Relaxed structures: Bi2PCl2I

In a sheet of Bi2PCl2I, every Bi atom was replaced by Sc, In or Sb. Each began in the structure of Bi2PCl2I, and the atoms and the in-plane lattice relaxed within its symmetry.

A sheet of Bi2PCl2I, relaxed in PBEsol (GPAW):
12
Lattice="8.2413 0 0 0 4.0925 0 0 0 21.0946" pbc="T T F"
Cl 6.797 2.046 6.275
Bi 5.001 0 6.508
Cl 3.091 2.046 6.633
I 0.911 0 8.773
P 5.3 0 9.072
Bi 3.624 2.046 9.726
Bi 7.745 0 11.369
P 1.179 2.046 12.023
I 5.031 2.046 12.322
Cl 7.212 0 14.462
Bi 0.88 2.046 14.587
Cl 2.676 0 14.82

A sheet of Sc2PCl2I, relaxed in PBEsol (GPAW):
12
Lattice="7.223 0 0 0 3.7013 0 0 0 20.7604" pbc="T T F"
Cl 6.077 1.851 6.05
Cl 2.893 1.851 6.076
Sc 4.496 0 6.676
I 0.887 0 8.532
P 4.489 0 9.116
Sc 2.827 1.851 9.807
Sc 6.438 0 10.954
P 0.877 1.851 11.644
I 4.499 1.851 12.229
Sc 0.884 1.851 14.084
Cl 2.466 0 14.711
Cl 6.505 0 14.684

A sheet of In2PCl2I, unstable to distortion according to a learned potential, relaxed in PBEsol (GPAW):
12
Lattice="7.3575 0 0 0 3.8084 0 0 0 20.9237" pbc="T T F"
Cl 3.018 1.904 5.95
Cl 6.179 1.904 6.163
In 4.55 0 6.853
I 1.003 0 8.353
P 4.428 0 9.381
In 2.893 1.904 10.117
In 6.572 0 10.807
P 0.749 1.904 11.543
I 4.682 1.904 12.571
In 0.872 1.904 14.071
Cl 2.501 0 14.761
Cl 6.697 0 14.974

A sheet of Sb2PCl2I, relaxed in PBEsol (GPAW):
12
Lattice="8.4514 0 0 0 3.9368 0 0 0 20.8049" pbc="T T F"
Cl 6.837 1.968 6.291
Sb 5.052 0 6.386
Cl 3.17 1.968 6.58
I 0.942 0 8.723
P 5.468 0 8.859
Sb 3.885 1.968 9.568
Sb 8.111 0 11.237
P 1.243 1.968 11.946
I 5.167 1.968 12.082
Cl 7.396 0 14.225
Sb 0.827 1.968 14.419
Cl 2.611 0 14.513
